Crystal record: ScSeCl (F-43m)

ScSeCl was modelled from LaSeCl (F-43m) by replacing La by Sc.

How was it computed?
The geometry is from HSE06 (VASP, 500 eV cutoff) under symmetry constraints. Single-point runs followed with G0W0@PBE (VASP). Values from r2SCAN (VASP) follow a separate relaxation.

Computing times, on virtual CPUs of a shared Intel Xeon server
Method | k-points | One run
HSE06 (VASP) | 4×4×4 | not given
r2SCAN (VASP) | 8×8×8 | not given
rSCAN (GPAW) | 8×8×8 | 59 s on 2 CPUs
DD-r2SCANH (VASP) | 4×4×4 | not given
G0W0@PBE (VASP) | 6×6×6 | not given
evGW@r2SCAN (VASP) | 4×4×4 | not given
RPA@r2SCAN (VASP) | n/a | not given
G0W0+BSE (VASP) | 7×7×7 | not given
One run is the wall time to compute the 3-atom cell from scratch, at fixed geometry with those k-points, plus any analysis of its bands, orbitals and charges, which differs between methods. One run of DD-r2SCANH (VASP) leaves out the run for its permittivity. Semilocal runs correct the energies, forces and stresses of HSE06 (VASP) for a coarse k-mesh, and a single run's time leaves them out. The time of a method with +BSE in its name includes its semilocal bands and screening, but not the run whose gap it borrows. The RPA's time for a cell covers about twenty starts of its program, on the primitive cell and several k-meshes, which count as one run.

A machine-learned potential finds that this structure, once disturbed, distorts and gains at least 175 meV per atom. The G0W0@PBE gap is rough, as its basis and k-mesh aren't fully converged. Optical values are for the mean permittivity over polarisations, from direct transitions, broadened by 0.1 eV or more, and lack excitons, local fields and phonons. They have a k-mesh of their own (22×22×22), which can leave them a few per cent off. For G0W0@PBE they come from the transitions of r2SCAN, all moved by the difference between the direct gaps, which can jump by a few tenths of an eV where that gap changes its k-point or its bands. For HSE06 they come from its own bands, often on a coarser mesh. The onset of absorption is not the band gap. In tests on known crystals, it was typically 23% too low in PBEsol and 8% too low in r2SCAN, but 9% too high with the hybrid HSE06. The HSE06 k-mesh is coarse, which can put its gap about 0.05 eV off.

Where are the atoms?
The crystal is cubic (F-43m). Its primitive cell in POSCAR format:
ScSeCl
1.0
0 3.2332 3.2332
3.2332 0 3.2332
3.2332 3.2332 0
Cl Se Sc
1 1 1
Direct
0.25 0.25 0.25
0.75 0.75 0.75
0 0 0

What does the calculation predict?
Method | Band gap (eV) | Formation energy (eV/atom) | Volume per atom (Å³) | Onset of strong absorption (10 per μm), in eV
HSE06 | 2.39 | −1.771 | 22.53 | 3.31
G0W0@PBE | 2.65 | n/a | n/a | 3.38
r2SCAN | 1.77 | −1.843 | 22.67 | 2.54

In HSE06 the gap is direct; the valence edge is mainly Cl p and Se p; the conduction edge is mainly Sc d. evGW@r2SCAN tends to overestimate gaps. The self-consistent evGW@r2SCAN in the program VASP gives a band gap of 3.33 eV.

What is known of its stability?
At 0 K, PBEsol in the program VASP finds almost no stiffness against one strain. The RPA's numerical error is about 5 meV per atom in a crystal with a clear gap and 15 in one without, or at times three times that, so it doesn't resolve smaller differences. In RPA@r2SCAN (VASP), at the HSE06 geometry, this crystal's formation energy from the elements is −1.803 eV/atom.